Relaxed structures: Ba2Mn2OSe2F2

In Ba2Mn2OSe2F2, the spins of the Mn atoms were started parallel, alternating in sign from one plane of Mn to the next, or absent. Indices refer to the conventional cell of the ordered crystal (I4/mmm). The atoms, the lattice and the sizes of the moments relaxed in each state.

Ba2Mn2OSe2F2 (I4/mmm), spins ferromagnetic, relaxed in PBEsol (GPAW):
{"group": "I4/mmm", "cell": {"a": 4.234, "c": 19.312}, "sites": [["Ba", "4e", 0, 0, 0.1703], ["F", "4d", 0, 0.5, 0.25], ["Mn", "4c", 0, 0.5, 0], ["O", "2a", 0, 0, 0], ["Se", "4e", 0, 0, 0.4079]]}

Ba2Mn2OSe2F2 (I4/mmm), spins ferromagnetic, relaxed in PBE (SIESTA):
{"group": "I4/mmm", "cell": {"a": 4.326, "c": 19.77}, "sites": [["Ba", "4e", 0, 0, 0.171], ["F", "4d", 0, 0.5, 0.25], ["Mn", "4c", 0, 0.5, 0], ["O", "2a", 0, 0, 0], ["Se", "4e", 0, 0, 0.4068]]}

Ba2Mn2OSe2F2 (I4/mmm), spins alternating (101) planes, relaxed in PBEsol (GPAW):
{"group": "I4/mmm", "cell": {"a": 4.175, "c": 19.684}, "sites": [["Ba", "4e", 0, 0, 0.1703], ["F", "4d", 0, 0.5, 0.25], ["Mn", "4c", 0, 0.5, 0], ["O", "2a", 0, 0, 0], ["Se", "4e", 0, 0, 0.4082]]}

Ba2Mn2OSe2F2 (I4/mmm), spins alternating (101) planes, relaxed in PBE (SIESTA):
{"group": "I4/mmm", "cell": {"a": 4.266, "c": 20.066}, "sites": [["Ba", "4e", 0, 0, 0.1709], ["F", "4d", 0, 0.5, 0.25], ["Mn", "4c", 0, 0.5, 0], ["O", "2a", 0, 0, 0], ["Se", "4e", 0, 0, 0.4075]]}

Ba2Mn2OSe2F2 (I4/mmm), no spin, relaxed in PBEsol (GPAW) (doubtful):
{"group": "I4/mmm", "cell": {"a": 3.982, "c": 19.189}, "sites": [["Ba", "4e", 0, 0, 0.1639], ["F", "4d", 0, 0.5, 0.25], ["Mn", "4c", 0, 0.5, 0], ["O", "2a", 0, 0, 0], ["Se", "4e", 0, 0, 0.4206]]}

Ba2Mn2OSe2F2 (I4/mmm), no spin, relaxed in PBE (SIESTA):
{"group": "I4/mmm", "cell": {"a": 4.064, "c": 19.507}, "sites": [["Ba", "4e", 0, 0, 0.1644], ["F", "4d", 0, 0.5, 0.25], ["Mn", "4c", 0, 0.5, 0], ["O", "2a", 0, 0, 0], ["Se", "4e", 0, 0, 0.4189]]}
